PbRuN2 (R3m)

The starting structure is that of InP (F-43m), with P replaced by N and In replaced by equal parts of Pb and Ru in one ordered arrangement.

rev-vdW-DF2: plane-wave DFT (VASP), gave the structure
r2SCAN+rVV10: meta-GGA DFT (VASP), at the rev-vdW-DF2 geometry

Computing times, on virtual CPUs of a shared server
Method | k-points | One run
rev-vdW-DF2 (VASP) | 13×13×13 | 2.8 min on 1 CPU
r2SCAN+rVV10 (VASP) | 13×13×13 | 6.9 min on 1 CPU
One run is the wall time to compute the 4-atom cell from scratch, at fixed geometry with those k-points, plus any analysis of its bands, orbitals and charges, which differs between methods.

A machine-learned potential finds that this structure, once disturbed, distorts and gains at least 8 meV per atom. The density of states is a broadened average over interpolated bands, and can be 20% or more from the value at the Fermi level itself. The Fermi velocity is from interpolated bands, which at times puts it 10 to 20% too low.

data_PbRuN2
_symmetry_space_group_name_H-M 'R3m'
_symmetry_Int_Tables_number 160
_cell_length_a 3.268
_cell_length_b 3.268
_cell_length_c 20.531
_cell_angle_alpha 90
_cell_angle_beta 90
_cell_angle_gamma 120
loop_
_atom_site_label
_atom_site_fract_x
_atom_site_fract_y
_atom_site_fract_z
N1 0 0 0.8552
N2 0 0 0.402
Ru1 0 0 0.4922
Pb1 0 0 0.0006

Property | Method and value
Formation energy (eV/atom) | rev-vdW-DF2 gives 0.531
Volume per atom (Å³) | rev-vdW-DF2 gives 15.83
Density of states at E_F (states/eV per atom) | rev-vdW-DF2 gives 0.64, r2SCAN+rVV10 gives 0.54
Mean Fermi velocity (10⁵ m/s) | rev-vdW-DF2 gives 2.4, r2SCAN+rVV10 gives 2.5

It has no band gap in rev-vdW-DF2, and the states at the Fermi level are mainly Ru d and N p.

At 0 K, local-orbital rev-vdW-DF2 in the program CP2K finds no imaginary vibration at the zone centre. In rev-vdW-DF2 it is unstable against its elements.